Relaxed structures: TaPbS2

Films of TaPbS2 with (11-20) faces were cut to different thicknesses. Each has the bulk's composition, and bare surfaces. The in-plane lattice was held at the bulk's, and all atoms relaxed.

The (11-20) surface of TaPbS2 (P63/mmc), 5.1 Å film, relaxed in PBE:
24
Lattice="18.0454 0 0 0 5.8536 0 0 0 16.3796" pbc="T T F"
S 2.907 2.785 6.392
S 6.116 2.785 6.392
S 11.929 3.068 6.392
S 15.139 3.068 6.392
Pb 0 2.927 6.513
Pb 9.023 2.927 6.513
Ta 13.534 1.4 6.86
Ta 4.511 4.453 6.86
Pb 0 0 8.19
Pb 9.023 0 8.19
S 11.925 0.01 8.19
S 15.143 0.01 8.19
Ta 4.511 1.925 8.19
Ta 13.534 3.929 8.19
S 2.902 5.844 8.19
S 6.12 5.844 8.19
Ta 13.534 1.4 9.519
Ta 4.511 4.453 9.519
Pb 0 2.927 9.867
Pb 9.023 2.927 9.867
S 2.907 2.785 9.987
S 6.116 2.785 9.987
S 11.929 3.068 9.987
S 15.139 3.068 9.987

The (11-20) surface of TaPbS2 (P63/mmc), 6.8 Å film, relaxed in PBE:
32
Lattice="18.0454 0 0 0 5.8536 0 0 0 18.0694" pbc="T T F"
S 2.881 2.681 6.496
S 6.142 2.681 6.496
S 11.904 3.173 6.496
S 15.164 3.173 6.496
Pb 0 2.927 6.658
Pb 9.023 2.927 6.658
Ta 13.534 1.532 6.886
Ta 4.511 4.321 6.886
Pb 0 0 8.128
Pb 9.023 0 8.128
S 11.947 0.175 8.147
S 15.121 0.175 8.147
S 2.925 5.678 8.147
S 6.098 5.678 8.147
Ta 4.511 1.759 8.228
Ta 13.534 4.095 8.228
Ta 13.534 1.168 9.841
Ta 4.511 4.686 9.841
S 2.925 2.751 9.922
S 6.098 2.751 9.922
Pb 0 2.927 9.941
Pb 9.023 2.927 9.941
S 11.947 3.102 9.922
S 15.121 3.102 9.922
Ta 4.511 1.394 11.184
Ta 13.534 4.459 11.184
Pb 0 0 11.412
Pb 9.023 0 11.412
S 11.904 0.246 11.574
S 15.164 0.246 11.574
S 2.881 5.607 11.574
S 6.142 5.607 11.574

The (11-20) surface of TaPbS2 (P63/mmc), 8.4 Å film, relaxed in PBE:
40
Lattice="18.0454 0 0 0 5.8536 0 0 0 19.7592" pbc="T T F"
S 2.894 2.761 6.414
S 6.129 2.761 6.414
S 11.917 3.092 6.414
S 15.151 3.092 6.414
Pb 0 2.927 6.646
Pb 9.023 2.927 6.646
Ta 13.534 1.454 6.877
Ta 4.511 4.399 6.877
Pb 0 0 8.18
Pb 9.023 0 8.18
S 11.96 0.102 8.209
S 15.108 0.102 8.209
Ta 4.511 1.843 8.208
Ta 13.534 4.01 8.208
S 2.938 5.752 8.209
S 6.085 5.752 8.209
Ta 13.534 1.184 9.88
S 2.933 2.737 9.88
S 6.089 2.737 9.88
Pb 0 2.927 9.88
Pb 9.023 2.927 9.88
S 11.956 3.117 9.88
S 15.112 3.117 9.88
Ta 4.511 4.669 9.88
S 11.96 0.102 11.55
S 15.108 0.102 11.55
S 2.938 5.752 11.55
S 6.085 5.752 11.55
Pb 0 0 11.579
Pb 9.023 0 11.579
Ta 4.511 1.843 11.551
Ta 13.534 4.01 11.551
Ta 13.534 1.454 12.882
Ta 4.511 4.399 12.882
Pb 0 2.927 13.113
Pb 9.023 2.927 13.113
S 2.894 2.761 13.345
S 6.129 2.761 13.345
S 11.917 3.092 13.345
S 15.151 3.092 13.345
